Relaxed structures: LaCu6Si2

The amount of Sb in LaCu6Si2 was varied, by putting it in place of one Si atom in cells of 36 and 18 atoms. In each cell the atoms and the lattice relaxed.

LaCu6Si2 (P4/mmm), relaxed in HSEsol:
{"group": "P4/mmm", "cell": {"a": 4.132, "c": 7.626}, "sites": [["Cu", "1b", 0, 0, 0.5], ["Cu", "1d", 0.5, 0.5, 0.5], ["Cu", "4i", 0, 0.5, 0.3172], ["La", "1a", 0, 0, 0], ["Si", "2h", 0.5, 0.5, 0.1602]]}

LaCu6Si2 (P4/mmm), relaxed in HSE06:
{"group": "P4/mmm", "cell": {"a": 4.177, "c": 7.719}, "sites": [["Cu", "1b", 0, 0, 0.5], ["Cu", "1d", 0.5, 0.5, 0.5], ["Cu", "4i", 0, 0.5, 0.3154], ["La", "1a", 0, 0, 0], ["Si", "2h", 0.5, 0.5, 0.1592]]}

Sb substituting for Si in LaCu6Si2 (P4/mmm), 12.5% Sb, relaxed in r2SCAN:
{"group": "I4mm", "cell": {"a": 8.341, "c": 15.463}, "sites": [["Cu", "2a", 0, 0, 0.5032], ["Cu", "2a", 0, 0, 0.9962], ["Cu", "4b", 0, 0.5, 0.0037], ["Cu", "8c", 0.2487, 0.2487, 0.0006], ["Cu", "8d", 0, 0.25, 0.5912], ["Cu", "8d", 0, 0.2525, 0.0896], ["Cu", "8d", 0, 0.2532, 0.9085], ["Cu", "8d", 0, 0.2637, 0.4149], ["La", "8c", 0.247, 0.247, 0.7482], ["Sb", "2a", 0, 0, 0.3289], ["Si", "2a", 0, 0, 0.1553], ["Si", "2a", 0, 0, 0.669], ["Si", "2a", 0, 0, 0.8322], ["Si", "4b", 0, 0.5, 0.169], ["Si", "4b", 0, 0.5, 0.329]]}

Sb substituting for Si in LaCu6Si2 (P4/mmm), 12.5% Sb, relaxed in PBEsol:
{"group": "I4mm", "cell": {"a": 8.258, "c": 15.425}, "sites": [["Cu", "2a", 0, 0, 0.5025], ["Cu", "2a", 0, 0, 0.9967], ["Cu", "4b", 0, 0.5, 0.0036], ["Cu", "8c", 0.2487, 0.2487, 0.0006], ["Cu", "8d", 0, 0.2497, 0.5918], ["Cu", "8d", 0, 0.2526, 0.0904], ["Cu", "8d", 0, 0.253, 0.9079], ["Cu", "8d", 0, 0.263, 0.4139], ["La", "8c", 0.2471, 0.2471, 0.7483], ["Sb", "2a", 0, 0, 0.3278], ["Si", "2a", 0, 0, 0.1567], ["Si", "2a", 0, 0, 0.67], ["Si", "2a", 0, 0, 0.8312], ["Si", "4b", 0, 0.5, 0.1698], ["Si", "4b", 0, 0.5, 0.3281]]}

Sb substituting for Si in LaCu6Si2 (P4/mmm), 12.5% Sb, relaxed in HSEsol:
{"group": "I4mm", "cell": {"a": 8.317, "c": 15.388}, "sites": [["Cu", "2a", 0, 0, 0.5031], ["Cu", "2a", 0, 0, 0.9962], ["Cu", "4b", 0, 0.5, 0.0035], ["Cu", "8c", 0.2482, 0.2482, 0.0007], ["Cu", "8d", 0, 0.2499, 0.592], ["Cu", "8d", 0, 0.2526, 0.0909], ["Cu", "8d", 0, 0.2531, 0.9072], ["Cu", "8d", 0, 0.2627, 0.4136], ["La", "8c", 0.2472, 0.2472, 0.7484], ["Sb", "2a", 0, 0, 0.328], ["Si", "2a", 0, 0, 0.1565], ["Si", "2a", 0, 0, 0.6705], ["Si", "2a", 0, 0, 0.8311], ["Si", "4b", 0, 0.5, 0.17], ["Si", "4b", 0, 0.5, 0.3279]]}

Sb substituting for Si in LaCu6Si2 (P4/mmm), 12.5% Sb, relaxed in HSE06:
{"group": "I4mm", "cell": {"a": 8.408, "c": 15.58}, "sites": [["Cu", "2a", 0, 0, 0.503], ["Cu", "2a", 0, 0, 0.9961], ["Cu", "4b", 0, 0.5, 0.0039], ["Cu", "8c", 0.2481, 0.2481, 0.0007], ["Cu", "8d", 0, 0.2497, 0.5929], ["Cu", "8d", 0, 0.2527, 0.0919], ["Cu", "8d", 0, 0.2533, 0.9062], ["Cu", "8d", 0, 0.2634, 0.4129], ["La", "8c", 0.2471, 0.2471, 0.7484], ["Sb", "2a", 0, 0, 0.3277], ["Si", "2a", 0, 0, 0.1566], ["Si", "2a", 0, 0, 0.671], ["Si", "2a", 0, 0, 0.8307], ["Si", "4b", 0, 0.5, 0.1704], ["Si", "4b", 0, 0.5, 0.3272]]}

Sb substituting for Si in LaCu6Si2 (P4/mmm), 25% Sb, relaxed in r2SCAN:
18
Lattice="-4.19 4.19 0 -4.19 -4.19 0 4.19 0 7.8345" pbc="T T T"
Sb -2.095 -2.095 1.246
Si -2.095 2.095 1.219
Cu -4.319 -2.095 2.575
Cu -6.285 -0.129 2.575
Cu -2.095 0.129 2.575
Cu -4.061 2.095 2.575
Cu -2.095 -2.095 3.927
Cu -4.19 0 3.937
Cu 0 0 3.937
Cu -2.095 2.095 4.006
Cu -0.04 -2.095 5.325
Cu -2.095 -0.04 5.325
Cu 2.095 0.04 5.325
Cu 0.04 2.095 5.325
Si -2.095 2.095 6.379
Si -2.095 -2.095 6.559
La -4.19 0 7.769
La 0 0 7.769

Sb substituting for Si in LaCu6Si2 (P4/mmm), 25% Sb, relaxed in PBEsol:
18
Lattice="-4.1483 4.1483 0 -4.1483 -4.1483 0 4.1483 0 7.8085" pbc="T T T"
Sb -2.074 -2.074 1.227
Si -2.074 2.074 1.2
Cu -4.273 -2.074 2.553
Cu -6.222 -0.125 2.553
Cu -2.074 0.125 2.553
Cu -4.024 2.074 2.553
Cu -2.074 -2.074 3.902
Cu -4.148 0 3.924
Cu 0 0 3.924
Cu -2.074 2.074 3.998
Cu -0.043 -2.074 5.319
Cu -2.074 -0.043 5.319
Cu 2.074 0.043 5.319
Cu 0.043 2.074 5.319
Si -2.074 2.074 6.374
Si -2.074 -2.074 6.555
La -4.148 0 7.747
La 0 0 7.747

Sb substituting for Si in LaCu6Si2 (P4/mmm), 25% Sb, relaxed in HSEsol:
18
Lattice="-4.1741 4.1741 0 -4.1741 -4.1741 0 4.1741 0 7.7958" pbc="T T T"
Sb -2.087 -2.087 1.224
Si -2.087 2.087 1.198
Cu -4.293 -2.087 2.538
Cu -6.261 -0.119 2.538
Cu -2.087 0.119 2.538
Cu -4.055 2.087 2.538
Cu -2.087 -2.087 3.908
Cu -4.174 0 3.92
Cu 0 0 3.92
Cu -2.087 2.087 3.98
Cu -0.037 -2.087 5.317
Cu -2.087 -0.037 5.317
Cu 2.087 0.037 5.317
Cu 0.037 2.087 5.317
Si -2.087 2.087 6.367
Si -2.087 -2.087 6.544
La -4.174 0 7.738
La 0 0 7.738

Sb substituting for Si in LaCu6Si2 (P4/mmm), 25% Sb, relaxed in HSE06:
18
Lattice="-4.2197 4.2197 0 -4.2197 -4.2197 0 4.2197 0 7.8972" pbc="T T T"
Sb -2.11 -2.11 1.233
Si -2.11 2.11 1.202
Cu -4.346 -2.11 2.558
Cu -6.33 -0.126 2.558
Cu -2.11 0.126 2.558
Cu -4.093 2.11 2.558
Cu -2.11 -2.11 3.957
Cu -4.22 0 3.971
Cu 0 0 3.971
Cu -2.11 2.11 4.039
Cu -0.039 -2.11 5.4
Cu -2.11 -0.039 5.4
Cu 2.11 0.039 5.4
Cu 0.039 2.11 5.4
Si -2.11 2.11 6.452
Si -2.11 -2.11 6.637
La -4.22 0 7.839
La 0 0 7.839
